Cubic CaHg3F8 from first principles

CaHg3F8 was built from CaF2 (Fm-3m) by replacing 75% of the Ca by Hg in an ordered pattern.

r2SCAN: meta-GGA DFT (VASP), gave the structure
HSE06: hybrid DFT (VASP), at the r2SCAN geometry
PBEsol: plane-wave DFT (Quantum ESPRESSO), relaxed for itself

Computing times, on virtual CPUs of a shared Intel Xeon server
Method | k-points | One run
r2SCAN (VASP) | 5×5×5 | not given
PBEsol (Quantum ESPRESSO) | 5×5×5 | 2.4 min on 1 CPU
TPSSh (VASP) | 3×3×3 | not given
HSE06 (VASP) | 3×3×3 | not given
HSE06+BSE (VASP) | 5×5×5 | not given
One run is the wall time to compute the 12-atom cell from scratch, at fixed geometry with those k-points, plus any analysis of its bands, orbitals and charges, which differs between methods. The time of a method with +BSE in its name includes its semilocal bands and screening, but not the run whose gap it borrows.

Spin-orbit coupling is left out of the properties listed below, though the crystal holds Hg. The thermal expansion is from quasi-harmonic theory to first order, for the perfect crystal. Against 74 measured crystals, r2SCAN's mean coefficient was typically 10% off, and one time in ten 30% or more. PBEsol's was no worse, at 9% and 21%. The phonons were computed in supercells, with k-meshes of their own.

Cubic, Pm-3m (No. 221), with a = 5.539 Å
F 8g (0.253, 0.253, 0.253)
Hg 3d (0, 0, 1/2)
Ca 1b (1/2, 1/2, 1/2)

Property | Method and value
Band gap (eV) | r2SCAN gives 2.27, HSE06 gives 3.68, PBEsol gives 1.60
Formation energy (eV/atom) | r2SCAN gives −2.272, PBEsol gives −2.041
Volume per atom (Å³) | r2SCAN gives 14.16, PBEsol gives 14.01
Mean linear thermal expansion coefficient at 300 K (10⁻⁶/K) | r2SCAN gives 18.0, PBEsol gives 21.8

In r2SCAN the gap is direct in this ordered cell; the valence edge is mainly F p and Hg d; the conduction edge is mainly Hg s. Excitons were added by the Bethe-Salpeter equation (HSE06+BSE, in VASP), on r2SCAN bands moved rigidly to the gap of HSE06. A supercell's folded zone can make an indirect gap and its exciton count as direct. In tests, such excitons' binding energies lay 10 to 90% above those of published calculations. The ions are held still. In a polar crystal their screening weakens the real binding, at times severalfold if it is well under 1 eV. The equation's k-mesh and limited bands can put its refractive index 5% off, or 10% near the absorption edge. HSE06's gap is often 1 to 3 eV too narrow in a wide-gap crystal, and about 1 eV in a thin film, which puts the excitons too low by as much, and an index up to 15% too high. In HSE06+BSE, the lowest direct exciton's binding energy is 0.79 eV and the mean refractive index at 589 nm is 1.79. The binding energy counts from the smallest direct gap, and that exciton is dark or weak.

At 0 K, r2SCAN finds no imaginary vibration at the zone centre.